Relaxed structures: InAlAs2

In InAlAs2, one Al atom in 8 (site 2 of 2) was replaced by Zn, Ga or Sn. All runs used one cell of 32 atoms, in which the atoms and the lattice relaxed.

InAlAs2 (R3m), relaxed in r2SCAN (VASP):
{"group": "R3m", "cell": {"a": 4.164, "c": 40.892}, "sites": [["Al", "3a", 0, 0, 0.4352], ["Al", "3a", 0, 0, 0.6898], ["As", "3a", 0, 0, 0.0049], ["As", "3a", 0, 0, 0.2496], ["As", "3a", 0, 0, 0.495], ["As", "3a", 0, 0, 0.7501], ["In", "3a", 0, 0, 0.1854], ["In", "3a", 0, 0, 0.9401]]}

Zn substituting for Al (site 2 of 2) in InAlAs2 (R3m), 1 in 8, relaxed in PBEsol (VASP):
{"group": "R3m", "cell": {"a": 8.288, "c": 40.94}, "sites": [["Al", "3a", 0, 0, 0.5657], ["Al", "9b", 0.0046, 0.5023, 0.3111], ["Al", "9b", 0.1683, 0.3366, 0.8988], ["As", "3a", 0, 0, 0.2504], ["As", "3a", 0, 0, 0.5054], ["As", "3a", 0, 0, 0.7508], ["As", "3a", 0, 0, 0.9949], ["As", "9b", 0.0003, 0.5002, 0.5053], ["As", "9b", 0.0032, 0.5016, 0.9948], ["As", "9b", 0.167, 0.334, 0.5837], ["As", "9b", 0.1673, 0.3346, 0.0837], ["In", "3a", 0, 0, 0.0589], ["In", "3a", 0, 0, 0.8143], ["In", "9b", 0, 0.5, 0.8142], ["In", "9b", 0.1676, 0.3351, 0.3915], ["Zn", "3a", 0, 0, 0.3103]]}

Ga substituting for Al (site 2 of 2) in InAlAs2 (R3m), 1 in 8, relaxed in PBEsol (VASP):
{"group": "R3m", "cell": {"a": 8.319, "c": 40.799}, "sites": [["Al", "3a", 0, 0, 0.4351], ["Al", "9b", 0.0003, 0.5001, 0.6896], ["Al", "9b", 0.1668, 0.3336, 0.7685], ["As", "3a", 0, 0, 0.0047], ["As", "3a", 0, 0, 0.2497], ["As", "3a", 0, 0, 0.4951], ["As", "3a", 0, 0, 0.7503], ["As", "9b", 0.0001, 0.5, 0.4951], ["As", "9b", 0.1667, 0.3333, 0.0834], ["As", "9b", 0.1667, 0.3333, 0.583], ["As", "9b", 0.1667, 0.3334, 0.338], ["Ga", "3a", 0, 0, 0.6898], ["In", "3a", 0, 0, 0.1855], ["In", "3a", 0, 0, 0.9401], ["In", "9b", 0, 0.5, 0.1855], ["In", "9b", 0.1668, 0.3335, 0.2734]]}

Sn substituting for Al (site 2 of 2) in InAlAs2 (R3m), 1 in 8, relaxed in PBEsol (VASP) (doubtful):
{"group": "R3m", "cell": {"a": 8.397, "c": 40.918}, "sites": [["Al", "3a", 0, 0, 0.4354], ["Al", "9b", 0.0021, 0.5011, 0.6903], ["Al", "9b", 0.1683, 0.3365, 0.769], ["As", "3a", 0, 0, 0.005], ["As", "3a", 0, 0, 0.2485], ["As", "3a", 0, 0, 0.4954], ["As", "3a", 0, 0, 0.7534], ["As", "9b", 0.0009, 0.5004, 0.4955], ["As", "9b", 0.0222, 0.5111, 0.0034], ["As", "9b", 0.1668, 0.3336, 0.084], ["As", "9b", 0.1671, 0.3342, 0.5832], ["In", "3a", 0, 0, 0.1846], ["In", "3a", 0, 0, 0.9401], ["In", "9b", 0.0003, 0.5002, 0.1855], ["In", "9b", 0.0024, 0.5012, 0.9387], ["Sn", "3a", 0, 0, 0.6886]]}

Sn substituting for Al (site 2 of 2) in InAlAs2 (R3m), 1 in 8, relaxed in r2SCAN (VASP):
{"group": "R3m", "cell": {"a": 8.404, "c": 40.996}, "sites": [["Al", "3a", 0, 0, 0.5644], ["Al", "9b", 0.0018, 0.5009, 0.5643], ["Al", "9b", 0.167, 0.3339, 0.643], ["As", "3a", 0, 0, 0.2469], ["As", "3a", 0, 0, 0.5045], ["As", "3a", 0, 0, 0.7518], ["As", "3a", 0, 0, 0.9947], ["As", "9b", 0.0002, 0.5001, 0.2495], ["As", "9b", 0.0005, 0.5003, 0.75], ["As", "9b", 0.1671, 0.3341, 0.838], ["As", "9b", 0.1792, 0.3583, 0.3298], ["In", "3a", 0, 0, 0.0596], ["In", "3a", 0, 0, 0.8155], ["In", "9b", 0.0001, 0.5, 0.8145], ["In", "9b", 0.1684, 0.3368, 0.3943], ["Sn", "3a", 0, 0, 0.3121]]}
